Relaxed structures: Hf3Ru2Ir

One point defect at a time was put into Hf3Ru2Ir: Ru vacancy; Hf vacancy (next to 8 Ru); Ru-on-Ir antisite. The perfect cell has 24 atoms. Its lattice was held, and the atoms relaxed.

A neutral Ru vacancy in Hf3Ru2Ir (P4/mmm), 24-atom cell, relaxed in r2SCAN:
{"group": "I4mm", "cell": {"a": 6.535, "c": 19.147}, "sites": [["Hf", "8c", 0.2458, 0.2458, 0.2516], ["Hf", "8c", 0.2458, 0.2458, 0.4145], ["Hf", "8c", 0.2497, 0.2497, 0.084], ["Ir", "2a", 0, 0, 0.5006], ["Ir", "2a", 0, 0, 0.9959], ["Ir", "4b", 0, 0.5, 0.0012], ["Ru", "2a", 0, 0, 0.1644], ["Ru", "2a", 0, 0, 0.668], ["Ru", "2a", 0, 0, 0.8337], ["Ru", "4b", 0, 0.5, 0.1663], ["Ru", "4b", 0, 0.5, 0.3343]]}

A neutral Ru vacancy in Hf3Ru2Ir (P4/mmm), 24-atom cell, relaxed in PBEsol:
{"group": "I4mm", "cell": {"a": 6.493, "c": 19.029}, "sites": [["Hf", "8c", 0.2457, 0.2457, 0.4145], ["Hf", "8c", 0.2458, 0.2458, 0.2516], ["Hf", "8c", 0.2497, 0.2497, 0.0841], ["Ir", "2a", 0, 0, 0.5008], ["Ir", "2a", 0, 0, 0.9957], ["Ir", "4b", 0, 0.5, 0.001], ["Ru", "2a", 0, 0, 0.1644], ["Ru", "2a", 0, 0, 0.6682], ["Ru", "2a", 0, 0, 0.8336], ["Ru", "4b", 0, 0.5, 0.1664], ["Ru", "4b", 0, 0.5, 0.3341]]}

A neutral Hf vacancy (next to 8 Ru) in Hf3Ru2Ir (P4/mmm), 24-atom cell, relaxed in r2SCAN:
{"group": "I4/mmm", "cell": {"a": 6.535, "c": 19.147}, "sites": [["Hf", "2b", 0, 0, 0.5], ["Hf", "4c", 0, 0.5, 0], ["Hf", "4e", 0, 0, 0.1572], ["Hf", "4e", 0, 0, 0.3337], ["Hf", "8g", 0, 0.5, 0.1648], ["Ir", "8f", 0.25, 0.25, 0.25], ["Ru", "16m", 0.2454, 0.2454, 0.4155]]}

A neutral Hf vacancy (next to 8 Ru) in Hf3Ru2Ir (P4/mmm), 24-atom cell, relaxed in PBEsol:
{"group": "I4/mmm", "cell": {"a": 6.493, "c": 19.029}, "sites": [["Hf", "2b", 0, 0, 0.5], ["Hf", "4c", 0, 0.5, 0], ["Hf", "4e", 0, 0, 0.1574], ["Hf", "4e", 0, 0, 0.3338], ["Hf", "8g", 0, 0.5, 0.1648], ["Ir", "8f", 0.25, 0.25, 0.25], ["Ru", "16m", 0.2459, 0.2459, 0.4158]]}

A neutral Ru-on-Ir antisite in Hf3Ru2Ir (P4/mmm), 24-atom cell, relaxed in r2SCAN:
{"group": "I4/mmm", "cell": {"a": 6.535, "c": 19.147}, "sites": [["Hf", "8f", 0.25, 0.25, 0.25], ["Hf", "16m", 0.2488, 0.2488, 0.4162], ["Ir", "2a", 0, 0, 0], ["Ir", "4c", 0, 0.5, 0], ["Ru", "2b", 0, 0, 0.5], ["Ru", "4e", 0, 0, 0.166], ["Ru", "4e", 0, 0, 0.3335], ["Ru", "8g", 0, 0.5, 0.1663]]}

A neutral Ru-on-Ir antisite in Hf3Ru2Ir (P4/mmm), 24-atom cell, relaxed in PBEsol:
{"group": "I4/mmm", "cell": {"a": 6.493, "c": 19.029}, "sites": [["Hf", "8f", 0.25, 0.25, 0.25], ["Hf", "16m", 0.2489, 0.2489, 0.4161], ["Ir", "2a", 0, 0, 0], ["Ir", "4c", 0, 0.5, 0], ["Ru", "2b", 0, 0, 0.5], ["Ru", "4e", 0, 0, 0.1661], ["Ru", "4e", 0, 0, 0.3334], ["Ru", "8g", 0, 0.5, 0.1664]]}
